Relaxed structures: Ti3Mg2

In Ti3Mg2, every Ti atom was replaced by Zr or Hf. Each began in the structure of Ti3Mg2, and the atoms and the lattice relaxed within its symmetry.

Ti3Mg2 (R-3m), spin-polarized, relaxed in TM (VASP):
{"group": "R-3m", "cell": {"a": 4.711, "c": 14.365}, "sites": [["Mg", "6c", 0, 0, 0.4029], ["Ti", "3a", 0, 0, 0], ["Ti", "6c", 0, 0, 0.2001]]}

Ti3Mg2 (R-3m), spin-polarized, relaxed in vdW-DF-C09 (SIESTA):
{"group": "R-3m", "cell": {"a": 4.714, "c": 14.242}, "sites": [["Mg", "6c", 0, 0, 0.4018], ["Ti", "3a", 0, 0, 0], ["Ti", "6c", 0, 0, 0.198]]}

Zr3Mg2 (R-3m), unstable to distortion according to a learned potential, relaxed in PBEsol (our DFT code):
{"group": "R-3m", "cell": {"a": 4.96, "c": 15.195}, "sites": [["Mg", "6c", 0, 0, 0.4071], ["Zr", "3a", 0, 0, 0], ["Zr", "6c", 0, 0, 0.2087]]}

Zr3Mg2 (R-3m), unstable to distortion according to a learned potential, relaxed in TM (VASP):
{"group": "R-3m", "cell": {"a": 4.978, "c": 15.32}, "sites": [["Mg", "6c", 0, 0, 0.4081], ["Zr", "3a", 0, 0, 0], ["Zr", "6c", 0, 0, 0.2105]]}

Zr3Mg2 (R-3m), unstable to distortion according to a learned potential, relaxed in vdW-DF-C09 (SIESTA):
{"group": "R-3m", "cell": {"a": 4.967, "c": 15.197}, "sites": [["Mg", "6c", 0, 0, 0.4068], ["Zr", "3a", 0, 0, 0], ["Zr", "6c", 0, 0, 0.2079]]}

Hf3Mg2 (R-3m), unstable to distortion according to a learned potential, relaxed in PBEsol (our DFT code):
{"group": "R-3m", "cell": {"a": 4.907, "c": 15.055}, "sites": [["Hf", "3a", 0, 0, 0], ["Hf", "6c", 0, 0, 0.2078], ["Mg", "6c", 0, 0, 0.4066]]}

Hf3Mg2 (R-3m), unstable to distortion according to a learned potential, relaxed in TM (VASP):
{"group": "R-3m", "cell": {"a": 4.911, "c": 15.089}, "sites": [["Hf", "3a", 0, 0, 0], ["Hf", "6c", 0, 0, 0.2089], ["Mg", "6c", 0, 0, 0.4073]]}

Hf3Mg2 (R-3m), unstable to distortion according to a learned potential, relaxed in vdW-DF-C09 (SIESTA):
{"group": "R-3m", "cell": {"a": 4.906, "c": 15.049}, "sites": [["Hf", "3a", 0, 0, 0], ["Hf", "6c", 0, 0, 0.2074], ["Mg", "6c", 0, 0, 0.4063]]}

Zr3Mg2 (R-3m), held on the lattice of Ti3Mg2, relaxed in r2SCAN (our DFT code):
{"group": "R-3m", "cell": {"a": 4.743, "c": 14.535}, "sites": [["Mg", "6c", 0, 0, 0.4085], ["Zr", "3a", 0, 0, 0], ["Zr", "6c", 0, 0, 0.2117]]}

Zr3Mg2 (R-3m), held on the lattice of Ti3Mg2, relaxed in PBEsol (our DFT code):
{"group": "R-3m", "cell": {"a": 4.714, "c": 14.235}, "sites": [["Mg", "6c", 0, 0, 0.4076], ["Zr", "3a", 0, 0, 0], ["Zr", "6c", 0, 0, 0.2098]]}

Zr3Mg2 (R-3m), held on the lattice of Ti3Mg2, relaxed in TM (VASP):
{"group": "R-3m", "cell": {"a": 4.711, "c": 14.366}, "sites": [["Mg", "6c", 0, 0, 0.4086], ["Zr", "3a", 0, 0, 0], ["Zr", "6c", 0, 0, 0.2117]]}

Zr3Mg2 (R-3m), held on the lattice of Ti3Mg2, relaxed in vdW-DF-C09 (SIESTA):
{"group": "R-3m", "cell": {"a": 4.714, "c": 14.246}, "sites": [["Mg", "6c", 0, 0, 0.4072], ["Zr", "3a", 0, 0, 0], ["Zr", "6c", 0, 0, 0.2094]]}
